Relaxed structures: SiO2

In SiO2, every Si atom was replaced by Ge or Sn. Each began in the structure of SiO2, and the atoms and the lattice relaxed within its symmetry.

SnO2 (I-4), relaxed in PBE (GPAW):
{"group": "I-4", "cell": {"a": 10.046, "c": 5.786}, "sites": [["O", "8g", 0.0123, 0.2982, 0.617], ["O", "8g", 0.1776, 0.2198, 0.0649], ["Sn", "8g", 0.1731, 0.6806, 0.7177]]}
